Computed properties of HfTiSn2O8 (Imm2)

HfTiSn2O8 was modelled from HfTi3O8 (Immm; itself made from TiO2 by substitution) by replacing 66.7% of the Ti by Sn in an ordered pattern.

We optimised the atoms and lattice with plane-wave r2SCAN in VASP, keeping the symmetry. We then ran the hybrid HSE06 (VASP) on the result. For comparison we relaxed it with PBE (Quantum ESPRESSO).

Computing times, on virtual CPUs of a shared server
Method | k-points | One run
r2SCAN (VASP) | 5×5×5 | not given
r2SCAN (GPAW) | 5×5×5 | 9 min on 8 CPUs
PBE (Quantum ESPRESSO) | 5×5×5 | not given
rSCAN (GPAW) | 5×5×5 | 9.4 min on 8 CPUs
HSE06 (VASP) | 3×3×3 | not given
One run is the wall time to compute the 12-atom cell from scratch, at fixed geometry with those k-points, plus any analysis of its bands, orbitals and charges, which differs between methods.

Property | Method and value
Band gap (eV) | r2SCAN gives 2.48, HSE06 gives 3.63, PBE gives 1.88
Formation energy (eV/atom) | r2SCAN gives −2.724, PBE gives −2.362
Volume per atom (Å³) | r2SCAN gives 11.81, PBE gives 12.18
Harmonic-mean electron mass (m_e) | r2SCAN gives 1.015, PBE gives 0.664

In r2SCAN the gap is direct; the valence edge is mainly O p; the conduction edge is mainly Ti d.

At 0 K, the machine-learned potential MACE-MPA-0+D3(BJ) finds no imaginary vibration at the zone centre. Its r2SCAN energy of mixing from HfTi3O8 and HfSn3O8 in the Immm structure is +25 meV/atom.

data_HfTiSn2O8
_symmetry_space_group_name_H-M 'Imm2'
_symmetry_Int_Tables_number 44
_cell_length_a 6.685
_cell_length_b 6.711
_cell_length_c 6.318
_cell_angle_alpha 90
_cell_angle_beta 90
_cell_angle_gamma 90
loop_
_atom_site_label
_atom_site_fract_x
_atom_site_fract_y
_atom_site_fract_z
O1 0 0.3088 0.5117
O2 0.1972 0 0.7503
O3 0 0.3089 0.9904
O4 0.2016 0 0.2493
Sn1 0 0.5 0.2511
Ti1 0.5 0 0.2469
Sn2 0 0 0.0004
Hf1 0 0 0.4982